Relaxed structures from a DFT study of Ti on C's site in SiC (F-43m)

They can include metastable forms and reference structures, such as a clean host or a free molecule. Learned potentials proposed many of the starting structures, and made any amorphous part.

A periodic cell (C35Si36Ti), relaxed in r2SCAN:
72
Lattice="0 -4.3567 8.7134 8.7134 0 4.3567 -4.3567 8.7134 0" pbc="T T T"
C -1.067 3.253 1.075
Si 0.143 2.034 2.037
Si -2.157 4.333 2.184
Si 2.172 4.372 2.199
Si -0.013 6.534 2.207
Si 2.331 -0.149 2.569
C 1.103 3.251 3.24
C -1.062 1.088 3.257
C -1.092 5.426 3.281
C 3.252 5.453 3.283
C 1.088 7.623 3.278
C 1.046 -1.171 3.38
C 3.352 1.141 3.372
Si 3.981 8.575 4.209
Si -2.157 2.186 4.343
Si 0 4.326 4.341
Si -0.026 0.014 4.376
Si 4.405 0.007 4.404
Si 2.179 2.224 4.365
Si 6.521 2.213 4.363
Si 4.339 4.37 4.37
Si -2.175 6.49 4.405
Si 2.134 6.492 4.368
C 3.268 -1.08 5.447
C 1.079 1.133 5.426
C 5.471 1.103 5.482
C -1.097 3.275 5.453
C 3.263 3.287 5.469
C -3.292 5.43 5.477
C 1.054 5.426 5.453
C 5.438 5.441 5.472
C 3.173 7.547 5.493
Si -0.027 -2.159 6.533
Si 4.346 -2.159 6.546
Si 2.176 0.059 6.49
Si -0.016 2.197 6.538
Si 4.361 2.199 6.548
Si -2.201 4.354 6.518
Si 2.163 4.366 6.547
Si 6.539 0.009 6.573
Si 4.341 6.524 6.563
C 1.039 -0.977 7.535
C 5.439 -1.08 7.633
C -1.109 1.122 7.633
C 3.262 1.111 7.62
C -3.314 3.257 7.635
C 1.062 3.277 7.633
C 5.452 3.275 7.633
C 3.247 5.444 7.644
C -1.11 5.484 7.623
Si 2.314 -1.797 8.559
Si 6.522 -2.16 8.719
Si -0.026 0.025 8.719
Si 4.392 0.057 8.711
Si -2.206 2.151 8.736
Si 2.161 2.184 8.714
Si 0.004 4.373 8.719
Si 4.342 4.351 8.717
Ti 1.716 -3.909 9.179
C 5.404 -3.246 9.79
C 7.597 -1.071 9.814
C 3.339 -0.979 9.837
C 1.078 1.096 9.81
C 5.456 1.134 9.804
C 3.242 3.271 9.795
C -1.095 3.266 9.85
Si 4.356 -2.144 10.907
Si 6.516 0.026 10.9
Si 4.328 2.192 10.896
Si 2.122 4.357 10.852
C 7.509 -3.225 11.901
C 5.434 -1.058 11.995

A periodic cell (C35Si36Ti, atomic moments summing to 1 μB), relaxed in r2SCAN:
72
Lattice="0 -4.3567 8.7134 8.7134 0 4.3567 -4.3567 8.7134 0" pbc="T T T"
C -1.054 3.24 1.071
Si 0.153 2.027 2.028
Si -2.152 4.327 2.186
Si 2.175 4.387 2.197
Si -0.015 6.537 2.203
Si 2.273 -0.04 2.517
C -1.044 1.079 3.244
C 1.115 3.24 3.23
C -1.091 5.428 3.281
C 3.25 5.461 3.288
C 1.077 7.626 3.281
C 1.068 -1.146 3.37
C 3.35 1.137 3.4
Si -2.148 2.179 4.335
Si 0.002 4.322 4.334
Si 3.968 8.618 4.257
Si -0.016 0.01 4.385
Si 4.401 0.008 4.419
Si 2.185 2.221 4.383
Si 6.509 2.214 4.36
Si 4.335 4.371 4.373
Si -2.171 6.502 4.4
Si 2.124 6.496 4.37
C 1.08 1.13 5.438
C -1.094 3.266 5.442
C 3.269 -1.081 5.457
C 5.473 1.105 5.484
C 3.262 3.295 5.476
C -3.296 5.439 5.465
C 1.053 5.42 5.453
C 5.436 5.431 5.477
C 3.159 7.545 5.494
Si -0.021 -2.161 6.543
Si 4.349 -2.164 6.545
Si 2.18 0.055 6.502
Si -0.015 2.196 6.542
Si 4.361 2.2 6.547
Si -2.191 4.365 6.478
Si 6.532 0.007 6.574
Si 2.163 4.372 6.551
Si 4.348 6.534 6.563
C 5.434 -1.075 7.641
C 1.059 -0.987 7.559
C -1.109 1.111 7.627
C 3.263 1.116 7.621
C -3.329 3.256 7.629
C 1.063 3.28 7.635
C 5.454 3.272 7.635
C -1.109 5.483 7.612
C 3.249 5.453 7.644
Si 6.522 -2.159 8.726
Si 2.263 -1.846 8.658
Si -0.02 0.026 8.716
Si 4.388 0.067 8.712
Si -2.199 2.119 8.744
Si 2.16 2.185 8.715
Si 0.012 4.386 8.728
Si 4.341 4.357 8.714
Ti 1.794 -4.035 9.042
C 5.405 -3.238 9.796
C 7.601 -1.073 9.82
C 3.336 -0.955 9.835
C 1.074 1.103 9.811
C 5.465 1.133 9.8
C -1.098 3.261 9.847
C 3.241 3.276 9.796
Si 4.332 -2.151 10.903
Si 6.514 0.022 10.898
Si 4.323 2.184 10.885
Si 2.114 4.36 10.854
C 7.496 -3.226 11.904
C 5.423 -1.057 11.993

A periodic cell (C35Si36Ti, charge +2), relaxed in r2SCAN:
72
Lattice="0 -4.3567 8.7134 8.7134 0 4.3567 -4.3567 8.7134 0" pbc="T T T"
Si 0.08 0.088 0.084
C -1.196 3.329 1.051
Ti 1.892 1.888 1.893
Si 2.218 -0.339 2.223
Si -0.343 2.211 2.2
Si -2.235 4.388 2.179
Si 0.034 6.489 2.179
C 3.255 1.055 3.248
C 1.073 3.256 3.237
C 1.05 -1.193 3.328
C -1.195 1.057 3.319
C -1.096 5.433 3.261
C 3.275 5.46 3.272
C 1.1 7.612 3.259
Si -0.025 -0.016 4.349
Si 6.502 2.176 4.335
Si 4.365 -0.04 4.352
Si 2.173 2.176 4.442
Si -0.027 4.354 4.354
Si 4.347 4.356 4.351
Si -2.187 6.481 4.394
Si 2.201 6.554 4.357
C 3.263 -1.104 5.431
C 1.068 1.089 5.421
C 5.426 1.08 5.429
C -1.096 3.246 5.431
C 3.269 3.266 5.444
C 1.116 5.433 5.406
C 5.411 5.454 5.436
C -3.282 5.411 5.46
C 3.285 7.654 5.468
Si -0.031 -2.182 6.498
Si 2.178 0.02 6.487
Si 6.497 -0.021 6.532
Si -0.017 2.168 6.529
Si 4.357 2.172 6.531
Si -2.18 4.323 6.516
Si 2.168 4.349 6.529
Si 0.028 6.521 6.487
Si 4.319 6.508 6.538
C 1.052 -1.039 7.517
C -1.026 5.402 7.532
C 5.426 -1.111 7.614
C -1.102 1.069 7.599
C 3.257 1.084 7.605
C 1.085 3.249 7.606
C 5.426 3.266 7.622
C 3.243 5.424 7.618
C -3.248 3.285 7.656
Si 2.208 -2.151 8.374
Si 6.528 -2.192 8.691
Si -0.017 -0.006 8.688
Si 4.351 0.002 8.678
Si -2.183 2.142 8.693
Si 2.181 2.179 8.697
Si 6.479 2.175 8.737
Si 0.012 4.328 8.701
Si 4.337 4.345 8.713
C 5.463 -3.294 9.793
C 3.252 -1.117 9.772
C 7.594 -1.101 9.778
C 1.097 1.07 9.774
C 5.404 1.08 9.822
C -1.029 3.162 9.772
C 3.263 3.258 9.806
Si 4.454 -2.196 10.872
Si 6.523 -0.007 10.871
Si 2.187 0.096 10.878
Si 4.355 2.2 10.908
Si 2.206 4.343 10.906
C 7.642 -3.246 12.003
C 5.428 -1.087 11.967

A periodic cell (C35Si36Ti, charge +4, atomic moments summing to 1.4 μB), relaxed in r2SCAN:
72
Lattice="0 -4.3567 8.7134 8.7134 0 4.3567 -4.3567 8.7134 0" pbc="T T T"
C -1.166 3.317 1.054
Ti 1.947 1.951 1.947
Si -2.234 4.394 2.188
Si 0.034 6.5 2.188
Si 2.285 -0.358 2.29
Si -0.356 2.276 2.27
C 1.08 3.258 3.245
C 1.05 -1.164 3.315
C -1.167 1.055 3.31
C 3.255 1.067 3.251
C -1.092 5.44 3.263
C 3.28 5.461 3.277
C 1.098 7.62 3.261
Si 6.509 2.173 4.342
Si -0.019 -0.012 4.369
Si 4.387 -0.037 4.377
Si -0.032 4.377 4.381
Si 4.354 4.357 4.356
Si -2.179 6.487 4.4
Si 2.189 6.548 4.357
Si 2.176 2.18 4.492
C 3.264 -1.096 5.439
C 1.066 1.087 5.443
C 5.434 1.091 5.438
C -1.09 3.253 5.438
C 1.116 5.436 5.42
C 5.422 5.454 5.437
C 3.277 3.274 5.455
C -3.278 5.424 5.456
C 3.277 7.644 5.469
Si -0.027 -2.184 6.497
Si 2.188 0.029 6.501
Si 6.501 -0.016 6.53
Si -0.014 2.179 6.545
Si 4.363 2.18 6.543
Si -2.185 4.331 6.513
Si 2.175 4.357 6.543
Si 0.037 6.534 6.493
Si 4.326 6.505 6.534
C 1.051 -1.05 7.547
C 5.434 -1.103 7.621
C -1.097 1.079 7.61
C 3.261 1.088 7.615
C -3.247 3.279 7.643
C 1.089 3.259 7.612
C 5.437 3.269 7.627
C -1.04 5.403 7.555
C 3.255 5.434 7.621
Si 2.274 -2.086 8.357
Si 6.543 -2.183 8.694
Si -0.013 0.013 8.695
Si 4.378 0.027 8.675
Si -2.186 2.143 8.694
Si 2.186 2.193 8.697
Si 6.484 2.187 8.746
Si 0.026 4.338 8.703
Si 4.343 4.352 8.713
C 5.473 -3.289 9.788
C 3.254 -1.11 9.782
C 7.605 -1.094 9.787
C 1.09 1.09 9.775
C 5.419 1.08 9.825
C -1.044 3.195 9.767
C 3.269 3.261 9.803
Si 4.5 -2.19 10.876
Si 6.538 0 10.88
Si 2.187 0.14 10.881
Si 4.354 2.195 10.893
Si 2.203 4.339 10.894
C 7.633 -3.246 11.992
C 5.444 -1.08 11.978
Si 4.345 4.353 13.06

A periodic cell (C35Si36Ti, charge -2), relaxed in r2SCAN:
72
Lattice="0 -4.3567 8.7134 8.7134 0 4.3567 -4.3567 8.7134 0" pbc="T T T"
C -1.065 3.242 1.066
Si 0.163 1.995 2
Si -2.155 4.326 2.18
Si 2.173 4.379 2.193
Si -0.028 6.537 2.196
Si 2.294 -0.052 2.491
C -1.054 1.073 3.249
C 1.113 3.238 3.232
C -1.095 5.422 3.28
C 3.245 5.452 3.284
C 1.076 7.62 3.28
C 1.065 -1.145 3.359
C 3.344 1.134 3.399
Si 3.97 8.581 4.217
Si -2.151 2.173 4.338
Si -0.008 4.32 4.337
Si -0.021 0.009 4.379
Si 4.393 0.005 4.412
Si 2.182 2.214 4.38
Si 6.51 2.211 4.354
Si 4.33 4.365 4.368
Si -2.173 6.5 4.395
Si 2.131 6.496 4.369
C 3.265 -1.082 5.449
C 1.076 1.124 5.437
C -1.101 3.261 5.443
C 1.053 5.418 5.445
C 5.471 1.099 5.477
C 3.255 3.291 5.476
C -3.306 5.439 5.459
C 5.428 5.425 5.47
C 3.161 7.542 5.493
Si -0.029 -2.166 6.54
Si 4.336 -2.171 6.541
Si 2.176 0.044 6.502
Si -0.025 2.191 6.54
Si 4.353 2.192 6.54
Si -2.191 4.373 6.482
Si 2.154 4.372 6.549
Si 6.536 0.007 6.566
Si 4.346 6.535 6.554
C 5.433 -1.078 7.634
C 1.051 -1 7.559
C -1.115 1.11 7.622
C 3.256 1.111 7.616
C -3.333 3.244 7.615
C 1.047 3.282 7.637
C 5.448 3.267 7.631
C 3.245 5.449 7.636
C -1.114 5.49 7.602
Si 2.284 -1.867 8.648
Si 6.516 -2.166 8.722
Si -0.028 0.023 8.716
Si 4.375 0.061 8.708
Si -2.197 2.13 8.746
Si 2.152 2.181 8.713
Si -0.023 4.395 8.735
Si 4.333 4.356 8.711
Ti 1.758 -4.014 9.059
C 5.402 -3.244 9.793
C 7.596 -1.079 9.812
C 3.332 -0.954 9.834
C 1.07 1.096 9.81
C 5.454 1.127 9.795
C 3.234 3.271 9.785
C -1.098 3.25 9.853
Si 4.314 -2.163 10.889
Si 6.509 0.02 10.892
Si 4.316 2.189 10.887
Si 2.115 4.356 10.851
C 7.494 -3.228 11.898
C 5.417 -1.065 11.983

A periodic cell (C35Si36Ti, charge -2, atomic moments summing to 0.9 μB), relaxed in r2SCAN:
72
Lattice="0 -4.3567 8.7134 8.7134 0 4.3567 -4.3567 8.7134 0" pbc="T T T"
C -1.057 3.241 1.067
Si 0.182 1.989 1.994
Si -2.152 4.326 2.186
Si 2.175 4.378 2.197
Si -0.021 6.542 2.208
Si 2.273 -0.089 2.517
C -1.047 1.074 3.248
C 1.111 3.239 3.229
C -1.093 5.424 3.285
C 3.248 5.458 3.282
C 1.083 7.623 3.281
C 1.057 -1.156 3.392
C 3.339 1.133 3.384
Si -2.148 2.179 4.339
Si -0.004 4.316 4.337
Si 4.037 8.63 4.272
Si -0.02 0.008 4.389
Si 4.394 0.007 4.402
Si 2.182 2.219 4.371
Si 6.513 2.212 4.355
Si 4.335 4.371 4.368
Si -2.174 6.5 4.406
Si 2.134 6.504 4.367
C 1.079 1.134 5.435
C 1.056 5.42 5.443
C 3.268 -1.076 5.452
C 5.467 1.104 5.48
C -1.098 3.269 5.451
C 3.258 3.292 5.473
C -3.3 5.439 5.469
C 5.432 5.427 5.478
C 3.16 7.553 5.485
Si 4.345 -2.163 6.547
Si 2.177 0.057 6.503
Si -0.022 2.199 6.548
Si 4.359 2.2 6.547
Si -2.213 4.364 6.505
Si -0.019 -2.168 6.563
Si 6.536 0.005 6.568
Si 2.161 4.375 6.552
Si 4.354 6.553 6.554
C 1.044 -0.964 7.55
C 5.44 -1.078 7.636
C -1.119 1.126 7.637
C 3.262 1.116 7.621
C -3.33 3.251 7.618
C 1.061 3.28 7.635
C 5.452 3.271 7.636
C -1.098 5.496 7.609
C 3.251 5.455 7.638
Si 2.259 -1.845 8.613
Si 6.525 -2.157 8.725
Si -0.027 0.035 8.715
Si 4.38 0.053 8.709
Si -2.225 2.153 8.745
Si 2.156 2.186 8.716
Si 0.014 4.389 8.729
Si 4.341 4.359 8.716
Ti 1.828 -4.003 9.075
C 5.416 -3.239 9.801
C 7.6 -1.075 9.828
C 3.326 -0.968 9.831
C 1.074 1.101 9.814
C 5.457 1.126 9.797
C 3.238 3.274 9.793
C -1.083 3.258 9.862
Si 4.329 -2.153 10.899
Si 6.511 0.026 10.904
Si 4.331 2.198 10.895
Si 2.125 4.359 10.866
C 7.502 -3.235 11.918
C 5.421 -1.06 11.989

A periodic cell (C35Si36Ti, charge -1, atomic moments summing to 0.5 μB), relaxed in r2SCAN:
72
Lattice="0 -4.3567 8.7134 8.7134 0 4.3567 -4.3567 8.7134 0" pbc="T T T"
C -1.056 3.244 1.067
Si 0.168 2.009 2.012
Si -2.149 4.324 2.183
Si 2.179 4.378 2.198
Si -0.018 6.54 2.205
Si 2.305 -0.077 2.516
C -1.049 1.077 3.25
C 1.117 3.243 3.234
C -1.09 5.424 3.28
C 3.254 5.454 3.286
C 1.086 7.623 3.28
C 1.065 -1.149 3.365
C 3.351 1.14 3.391
Si 3.98 8.588 4.219
Si -2.147 2.179 4.336
Si 0 4.32 4.335
Si -0.015 0.01 4.378
Si 4.402 0.006 4.407
Si 2.187 2.221 4.375
Si 6.519 2.214 4.354
Si 4.34 4.365 4.367
Si -2.169 6.502 4.393
Si 2.138 6.499 4.367
C 3.272 -1.082 5.449
C 1.085 1.128 5.435
C -1.094 3.266 5.447
C 1.058 5.421 5.447
C 5.477 1.101 5.478
C 3.263 3.293 5.475
C -3.292 5.438 5.466
C 5.44 5.431 5.471
C 3.173 7.544 5.494
Si -0.019 -2.16 6.542
Si 4.346 -2.164 6.547
Si 2.183 0.048 6.502
Si -0.013 2.196 6.542
Si 4.364 2.197 6.544
Si -2.191 4.363 6.496
Si 6.542 0.006 6.57
Si 2.163 4.371 6.553
Si 4.353 6.534 6.561
C 5.441 -1.078 7.635
C 1.055 -0.991 7.554
C -1.106 1.115 7.625
C 3.264 1.113 7.619
C -3.324 3.255 7.628
C 1.059 3.281 7.637
C 5.455 3.27 7.632
C 3.254 5.449 7.641
C -1.108 5.489 7.614
Si 2.288 -1.85 8.626
Si 6.523 -2.161 8.72
Si -0.02 0.024 8.714
Si 4.386 0.056 8.709
Si -2.196 2.137 8.736
Si 2.16 2.185 8.713
Si -0.002 4.387 8.727
Si 4.344 4.354 8.712
Ti 1.76 -3.99 9.094
C 5.409 -3.244 9.793
C 7.603 -1.075 9.813
C 3.337 -0.964 9.837
C 1.077 1.099 9.811
C 5.461 1.13 9.798
C 3.244 3.273 9.79
C -1.093 3.26 9.852
Si 4.335 -2.153 10.899
Si 6.518 0.02 10.896
Si 4.325 2.193 10.894
Si 2.124 4.356 10.855
C 7.505 -3.224 11.897
C 5.429 -1.062 11.986

A periodic cell (C35Si36Ti, charge -1, atomic moments summing to 1.4 μB), relaxed in r2SCAN:
72
Lattice="0 -4.3567 8.7134 8.7134 0 4.3567 -4.3567 8.7134 0" pbc="T T T"
C -1.052 3.238 1.067
Si 0.17 2.003 2.004
Si -2.153 4.327 2.182
Si 2.176 4.386 2.193
Si -0.016 6.533 2.202
Si 2.247 -0.061 2.519
C -1.041 1.074 3.241
C 1.113 3.235 3.22
C -1.093 5.424 3.284
C 3.249 5.463 3.283
C 1.073 7.623 3.281
C 1.062 -1.158 3.397
C 3.341 1.127 3.392
Si -2.145 2.177 4.335
Si 0.002 4.316 4.333
Si 4.026 8.651 4.298
Si -0.019 0.007 4.393
Si 4.397 0.008 4.415
Si 2.183 2.219 4.375
Si 6.506 2.21 4.358
Si 4.334 4.375 4.372
Si -2.175 6.495 4.413
Si 2.125 6.501 4.367
C 1.078 1.135 5.433
C -1.093 3.267 5.442
C 1.055 5.417 5.445
C 3.268 -1.079 5.458
C 5.468 1.106 5.484
C 3.259 3.294 5.473
C -3.302 5.437 5.47
C 5.431 5.428 5.48
C 3.151 7.552 5.483
Si 4.351 -2.168 6.541
Si 2.179 0.066 6.499
Si -0.019 2.197 6.543
Si 4.36 2.202 6.546
Si -2.21 4.362 6.491
Si 2.162 4.376 6.549
Si -0.017 -2.171 6.562
Si 6.53 0.005 6.569
Si 4.352 6.55 6.554
C 1.053 -0.96 7.549
C 5.434 -1.076 7.64
C -1.117 1.12 7.633
C 3.265 1.119 7.621
C -3.323 3.249 7.616
C 1.066 3.279 7.634
C 5.454 3.272 7.635
C -1.096 5.487 7.604
C 3.249 5.457 7.641
Si 2.24 -1.845 8.637
Si 6.523 -2.157 8.729
Si -0.023 0.037 8.714
Si 4.387 0.064 8.711
Si -2.223 2.136 8.748
Si 2.159 2.186 8.718
Si 0.024 4.389 8.731
Si 4.342 4.361 8.717
Ti 1.848 -4.036 9.044
C 5.413 -3.237 9.802
C 7.6 -1.075 9.83
C 3.329 -0.96 9.825
C 1.075 1.102 9.811
C 5.464 1.13 9.797
C 3.239 3.276 9.798
C -1.085 3.255 9.854
Si 4.327 -2.155 10.898
Si 6.51 0.025 10.902
Si 4.336 2.19 10.887
Si 2.116 4.36 10.863
C 7.495 -3.238 11.919
C 5.417 -1.058 11.991

A periodic cell (C35Si36Ti, charge +1, atomic moments summing to 0.5 μB), relaxed in r2SCAN:
72
Lattice="0 -4.3567 8.7134 8.7134 0 4.3567 -4.3567 8.7134 0" pbc="T T T"
Si 0.098 0.11 0.103
C -1.205 3.332 1.05
Ti 1.884 1.914 1.91
Si 2.226 -0.312 2.209
Si -0.361 2.212 2.209
Si -2.239 4.392 2.178
Si 0.033 6.482 2.18
C 1.06 3.268 3.25
C 1.06 -1.19 3.322
C -1.209 1.054 3.326
C 3.281 1.056 3.264
C -1.097 5.428 3.264
C 3.275 5.462 3.273
C 1.103 7.607 3.259
Si -0.023 -0.016 4.343
Si 4.365 -0.031 4.347
Si 6.498 2.175 4.333
Si 4.343 4.353 4.346
Si 2.178 2.156 4.432
Si -0.025 4.356 4.36
Si -2.184 6.483 4.39
Si 2.207 6.555 4.359
C 3.266 -1.105 5.428
C 1.064 1.083 5.422
C 5.428 1.08 5.431
C -1.1 3.241 5.431
C 3.263 3.265 5.44
C 1.122 5.438 5.405
C 5.406 5.453 5.434
C -3.282 5.411 5.457
C 3.29 7.661 5.465
Si -0.027 -2.183 6.501
Si 2.18 0.018 6.485
Si 6.496 -0.021 6.531
Si -0.018 2.163 6.527
Si 4.352 2.17 6.527
Si -2.179 4.323 6.514
Si 2.167 4.349 6.527
Si 0.03 6.521 6.478
Si 4.321 6.513 6.537
C 1.065 -1.047 7.522
C -1.022 5.4 7.51
C 5.426 -1.112 7.61
C -1.102 1.062 7.597
C 3.259 1.083 7.603
C 1.08 3.251 7.606
C 5.422 3.266 7.62
C 3.244 5.425 7.617
C -3.249 3.291 7.662
Si 2.228 -2.166 8.391
Si 6.523 -2.195 8.692
Si -0.012 -0.011 8.689
Si 4.352 -0.002 8.686
Si -2.181 2.138 8.694
Si 2.179 2.176 8.696
Si 6.472 2.175 8.743
Si -0.004 4.334 8.705
Si 4.336 4.347 8.713
C 5.461 -3.301 9.788
C 3.276 -1.102 9.769
C 7.594 -1.103 9.778
C 1.096 1.068 9.771
C 5.399 1.085 9.826
C -1.029 3.147 9.773
C 3.263 3.257 9.806
Si 4.431 -2.213 10.862
Si 6.517 -0.009 10.871
Si 2.194 0.092 10.867
Si 4.356 2.202 10.914
Si 2.203 4.345 10.905
C 7.644 -3.249 12.005
C 5.42 -1.094 11.961

A periodic cell (C35Si36Ti, charge +3, atomic moments summing to 0.7 μB), relaxed in r2SCAN:
72
Lattice="0 -4.3567 8.7134 8.7134 0 4.3567 -4.3567 8.7134 0" pbc="T T T"
Si 0.02 0.045 0.021
C -1.181 3.313 1.057
Ti 1.904 1.935 1.913
Si -0.346 2.204 2.232
Si -2.235 4.381 2.179
Si 0.031 6.491 2.18
Si 2.293 -0.362 2.288
C 3.249 1.059 3.242
C 1.071 3.256 3.246
C 1.044 -1.167 3.308
C -1.201 1.05 3.327
C -1.1 5.436 3.258
C 3.275 5.46 3.273
C 1.093 7.615 3.255
Si 6.503 2.174 4.338
Si -0.031 -0.011 4.36
Si 4.378 -0.041 4.367
Si -0.034 4.36 4.361
Si 4.347 4.352 4.35
Si -2.185 6.483 4.393
Si 2.193 6.549 4.353
Si 2.166 2.179 4.465
C 3.26 -1.102 5.431
C 1.063 1.083 5.432
C 5.428 1.084 5.432
C -1.097 3.244 5.431
C 3.271 3.265 5.445
C 1.116 5.432 5.402
C 5.414 5.45 5.433
C -3.285 5.418 5.451
C 3.278 7.65 5.462
Si -0.03 -2.184 6.497
Si 2.179 0.016 6.497
Si 6.494 -0.023 6.533
Si -0.02 2.169 6.535
Si 4.356 2.173 6.536
Si -2.182 4.324 6.507
Si 2.168 4.35 6.529
Si 0.034 6.52 6.481
Si 4.319 6.505 6.527
C 1.056 -1.059 7.539
C -1.022 5.397 7.523
C 5.426 -1.113 7.614
C -1.102 1.067 7.605
C 3.256 1.082 7.607
C -3.252 3.283 7.644
C 1.085 3.25 7.604
C 5.427 3.265 7.623
C 3.247 5.428 7.613
Si 2.248 -2.154 8.374
Si 6.533 -2.19 8.688
Si -0.017 -0.01 8.692
Si 4.359 0.009 8.672
Si -2.191 2.138 8.688
Si 2.181 2.182 8.691
Si 6.473 2.175 8.741
Si 0.02 4.335 8.69
Si 4.335 4.347 8.707
C 5.464 -3.293 9.784
C 3.254 -1.117 9.771
C 7.597 -1.101 9.782
C 1.088 1.078 9.771
C 5.403 1.076 9.825
C -1.045 3.185 9.76
C 3.261 3.257 9.799
Si 4.469 -2.192 10.866
Si 6.525 -0.007 10.874
Si 2.185 0.119 10.878
Si 4.35 2.195 10.896
Si 2.198 4.339 10.892
C 7.628 -3.247 11.989
C 5.431 -1.089 11.97

A periodic cell (C71Si72Ti), relaxed in r2SCAN:
144
Lattice="-8.7134 -6.535 6.535 -8.7134 -6.535 -6.535 8.7134 -6.535 6.535" pbc="T T T"
Si -6.384 -6.685 -3.996
C -7.654 -7.713 -3.167
C -5.353 -5.414 -3.169
Si -13.068 -10.867 -2.18
Si -10.884 -8.709 -2.177
Si -6.529 -8.766 -2.127
Si -4.303 -6.542 -2.128
C -5.44 -11.979 -1.08
C -14.156 -11.943 -1.094
C -11.967 -9.794 -1.09
C -7.626 -9.833 -1.057
C -3.275 -9.793 -1.092
C -9.804 -7.623 -1.077
C -5.439 -7.631 -1.076
C -3.241 -5.445 -1.055
Si -13.034 -13.062 0.009
Si -4.351 -13.069 0.002
Si -10.883 -10.888 -0.005
Si -6.532 -10.902 0.017
Si -2.187 -10.871 -0.004
Si -8.716 -8.719 0.006
Si -4.352 -8.714 0.012
Si -0.013 -8.698 -0.004
Si -6.537 -6.54 0.001
Si -2.164 -6.534 0.02
Si -4.366 -4.371 0.008
Si -0.005 -4.366 0.002
Si -2.224 -2.231 -0.003
Ti -15.685 -12.631 0.434
C -14.151 -14.165 1.124
C -5.44 -14.15 1.091
C -11.974 -11.974 1.094
C -7.626 -11.983 1.087
C -3.259 -11.981 1.089
C -9.805 -9.805 1.091
C -5.442 -9.802 1.099
C -1.055 -9.83 1.068
C -7.626 -7.627 1.091
C -3.254 -7.634 1.1
C 1.096 -7.624 1.087
C -5.451 -5.459 1.093
C -1.079 -5.448 1.105
C -3.293 -3.296 1.096
C 1.083 -3.274 1.097
C -1.186 -1.179 1.127
Si 0.16 -11.045 2.022
Si -13.067 -15.25 2.201
Si -10.884 -13.074 2.18
Si -6.531 -13.053 2.168
Si -2.187 -13.074 2.198
Si -13.05 -10.879 2.19
Si -8.717 -10.894 2.176
Si -4.347 -10.889 2.181
Si -10.889 -8.709 2.172
Si -6.541 -8.717 2.181
Si -2.144 -8.741 2.17
Si 2.188 -8.697 2.196
Si -4.349 -6.539 2.181
Si 0.009 -6.539 2.185
Si -2.18 -4.364 2.184
Si 2.181 -4.365 2.185
Si -0.009 -2.195 2.192
C -7.626 -14.126 3.238
C -1.054 -12.003 3.237
C 1.118 -9.831 3.237
C -11.967 -14.159 3.275
C -3.276 -14.161 3.277
C -9.806 -11.979 3.264
C -5.442 -11.971 3.267
C -11.97 -9.795 3.275
C -7.634 -9.801 3.269
C -3.253 -9.805 3.265
C -9.807 -7.62 3.254
C -5.445 -7.627 3.275
C -1.078 -7.635 3.264
C 3.274 -7.609 3.273
C -3.269 -5.446 3.274
C 1.094 -5.448 3.275
C -1.092 -3.278 3.276
C 3.266 -3.279 3.275
Si -6.529 -15.197 4.304
Si -2.144 -10.9 4.327
Si 0.02 -8.739 4.329
Si -6.544 -6.526 4.32
Si -2.173 -6.541 4.35
Si -10.884 -15.247 4.36
Si -8.716 -13.062 4.351
Si -4.351 -13.056 4.356
Si -0.012 -13.073 4.37
Si -10.888 -10.898 4.361
Si -6.541 -10.889 4.353
Si 2.188 -10.874 4.369
Si -8.739 -8.712 4.355
Si -4.35 -8.716 4.354
Si 4.353 -8.712 4.357
Si 2.185 -6.532 4.366
Si 0 -4.366 4.365
Si 4.357 -4.359 4.358
C -7.656 -16.237 5.357
C -9.804 -14.146 5.446
C -5.439 -14.145 5.439
C -7.626 -11.978 5.443
C -3.253 -11.969 5.435
C 1.096 -11.981 5.443
C -9.807 -9.815 5.449
C -5.446 -9.795 5.443
C -1.079 -9.804 5.434
C -7.661 -7.627 5.44
C -3.272 -7.625 5.443
C 1.094 -7.632 5.438
C 5.442 -7.628 5.442
C -1.091 -5.455 5.445
C 3.274 -9.796 5.459
Si -6.38 -17.053 6.388
Si 8.347 -6.686 6.389
Si -4.303 -15.196 6.527
Si -6.536 -13.065 6.529
Si -2.164 -13.049 6.534
Si -4.349 -10.89 6.531
Si 0.01 -10.884 6.529
Si -6.543 -8.747 6.545
Si -2.173 -8.719 6.528
Si 2.186 -8.704 6.537
Si 0.003 -6.542 6.527
C -3.24 -14.123 7.624
C -5.451 -11.976 7.612
C -1.077 -11.965 7.62
C -3.268 -9.798 7.623
C 1.095 -9.795 7.621
C -1.091 -7.624 7.615
C -5.351 -16.235 7.661
Si -4.366 -13.059 8.699
Si -0.004 -13.067 8.704
Si -2.179 -10.886 8.705
Si 2.181 -10.885 8.705
Si 0.001 -8.704 8.704
Si 4.357 -8.711 8.71
C -3.292 -11.972 9.775
C 1.083 -11.971 9.796
C -1.091 -9.793 9.79
C 3.267 -9.794 9.79
Si -2.223 -13.073 10.839
Si -0.01 -10.877 10.873
C -1.184 -11.945 11.893
